Magnetic moments of Cr5Co10In4Bi (R-3m)

The starting structure is that of Mn5Pd10In4Sb (R-3m), with Pd replaced by Co, Sb replaced by Bi, and Mn replaced by Cr.

VASP relaxed the atoms and the lattice in PBE, with PBE PAW potentials (Cr_pv, Co, In_d, Bi), a 520 eV cutoff, Gaussian smearing of 0.1 eV and 7×7×7 k-points along the computed cell's own vectors. The spins are collinear and spin–orbit coupling is left out, so no moment has an orbital part. An atom's moment is the part within a sphere round it, so the atoms' moments needn't add up to the cell's. In a test, such moments on V to Ni lay typically 0.2 to 0.4 μB from measured ordered moments.

Computing times, on virtual CPUs of a shared server
Method | k-points | Work | Runs | Total CPU time
PBE (VASP) | 7×7×7 | 1 cell of 20 atoms, relaxed | 2 | 3.7 h
A total includes any relaxation, mostly from another method's geometry, and further runs for band edges, spin states, other properties or references, whose cells and meshes can differ.

The PBE formation energy is against the pure elements, each relaxed by the same method, and has no fitted corrections. In a test on known compounds, such values lay typically 0.05 eV per atom from measured enthalpies, and over 0.18 in one case of ten.

The crystal is trigonal (R-3m). Its 20-atom cell in fractional coordinates:
a, b, c = 4.249, 4.249, 17.539 Å; α, β, γ = 96.96°, 96.96°, 60°
Cr 0.7024 0.7024 0.1072
Cr 0.5 0.5 0.5
Cr 0.1007 0.1007 0.302
Cr 0.2976 0.2976 0.8928
Cr 0.8993 0.8993 0.698
Co 0.0506 0.0506 0.1518
Co 0.8501 0.8501 0.5502
Co 0.4506 0.4506 0.3519
Co 0.6494 0.6494 0.9483
Co 0.2492 0.2492 0.7477
Co 0.3506 0.3506 0.0517
Co 0.1499 0.1499 0.4498
Co 0.7508 0.7508 0.2523
Co 0.9494 0.9494 0.8482
Co 0.5494 0.5494 0.6481
In 0.5991 0.5991 0.7972
In 0.1996 0.1996 0.5987
In 0.8004 0.8004 0.4013
In 0.4009 0.4009 0.2028
Bi 0 0 0

Spin moments in μB, in the same order of atoms:
PBE: 2.31 1.91 1.98 2.31 1.98 0.82 0.68 0.69 0.79 0.73 0.79 0.68 0.73 0.82 0.69 −0.08 −0.08 −0.08 −0.08 −0.07

Property | Method and value
Net spin moment of the 20-atom cell | PBE gives 17.56 μB
Formation energy | PBE gives 0.232 eV/atom
Volume | PBE gives 13.58 Å³ per atom

In PBE the state given has parallel spins, and no gap or one of under 0.1 eV. Its spins started with sizes of 3 μB on Cr and 2.5 μB on Co. The crystal was relaxed from a start with parallel spins. No other order was tried, so the true one is left open. The relaxation kept the symmetry of the atoms and their starting spins. Any distortions of under 0.02 Å were then averaged out.

As the formation energy is positive, the crystal is unstable against its elements in this method.